Crystal record: Hf3SnSi2Ge2O16 (Pmm2)

Hf3SnSi2Ge2O16 was built from SnGeO4 (Cmmm; itself made from SnO2 by substitution) by replacing 50% of the Ge by Si in an ordered pattern, then replacing 75% of the Sn by Hf in an ordered pattern.

Method
The geometry is from PBE (GPAW, 800 eV cutoff) under symmetry constraints. Single-point runs followed with the hybrid HSEsol (VASP). Values from the machine-learned potential MACE-MPA-0 follow a separate relaxation.

Computing times, on virtual CPUs of a shared server
Method | k-points | One run
PBE (GPAW) | 4×3×3 | 4.4 min on 6 CPUs
mBJ (VASP) | 4×3×3 | not given
HSEsol (VASP) | 2×2×2 | not given
MACE-MPA-0 | n/a | 1.2 s on 1 CPU
One run is the wall time to compute the 24-atom cell from scratch, at fixed geometry with those k-points, plus any analysis of its bands, orbitals and charges, which differs between methods.

Structure
The crystal is orthorhombic (Pmm2). Its primitive cell in POSCAR format:
Hf3SnSi2Ge2O16
1.0
0 0 6.0593
0 -6.496 0
6.6195 0 0
O Si Ge Hf Sn
16 2 2 3 1
Direct
0.2362 0 0.1811
0.7347 0.5 0.6809
0.7653 0 0.1803
0.2614 0.5 0.6808
0.7347 0.5 0.3191
0.2362 0 0.8189
0.2614 0.5 0.3192
0.7653 0 0.8197
0.5008 0.7119 0
0.999 0.212 0.5
0.0008 0.7172 0
0.4995 0.2176 0.5
0.999 0.788 0.5
0.5008 0.2881 0
0.0008 0.2828 0
0.4995 0.7824 0.5
0.0032 0 0
0.5014 0.5 0.5
0.4988 0 0
0.9982 0.5 0.5
0.7536 0.5 0
0.2505 0 0.5
0.7482 0 0.5
0.2506 0.5 0

Properties
Property | Method and value
Band gap (eV) | PBE gives 1.62, HSEsol gives 3.20
Formation energy (eV/atom) | PBE gives −2.412, MACE-MPA-0 gives −2.654
Volume per atom (Å³) | PBE gives 10.86, MACE-MPA-0 gives 10.67
Bulk modulus (GPa) | MACE-MPA-0 gives 213

In PBE the gap is direct in this ordered cell; the valence edge is mainly O p.

Stability
At 0 K, MACE-MPA-0 finds no imaginary vibration at the zone centre. Its PBE energy of mixing from Sn2SiGeO8 and Hf2SiGeO8 in the Immm structure is +6 meV/atom.